Relaxed structures: V2AgO4

In V2AgO4, the spins of the V atoms were started parallel, alternating in sign from one plane of V to the next, or absent. Indices refer to the conventional cell of the ordered crystal (I41/amd). On the cubic axes of the simpler crystal in which V and Ag aren't told apart, (001) is of the type {100} and (110) is of the type {100}. The atoms, the lattice and the sizes of the moments relaxed in each state.

V2AgO4 (I41/amd), spins alternating (001) planes, relaxed in PBE (VASP):
{"group": "I4_1/amd", "origin": 2, "cell": {"a": 6.26, "c": 8.374}, "sites": [["Ag", "4b", 0, 0.25, 0.375], ["O", "16h", 0, 0.0472, 0.7665], ["V", "8c", 0, 0, 0]]}

V2AgO4 (started in I41/amd), spins alternating (110) planes, relaxed in PBE (VASP):
{"group": "Imma", "cell": {"a": 6.256, "b": 6.257, "c": 8.384}, "sites": [["Ag", "4e", 0, 0.25, 0.1251], ["O", "8h", 0, 0.0471, 0.7333], ["O", "8i", 0.203, 0.25, 0.5167], ["V", "4b", 0, 0, 0.5], ["V", "4d", 0.25, 0.25, 0.75]]}

V2AgO4 (started in I41/amd), no spin, relaxed in PBE (VASP):
{"group": "Fd-3m", "origin": 2, "cell": {"a": 8.644}, "sites": [["Ag", "8a", 0.125, 0.125, 0.125], ["O", "32e", 0.021, 0.021, 0.729], ["V", "16d", 0, 0, 0.5]]}
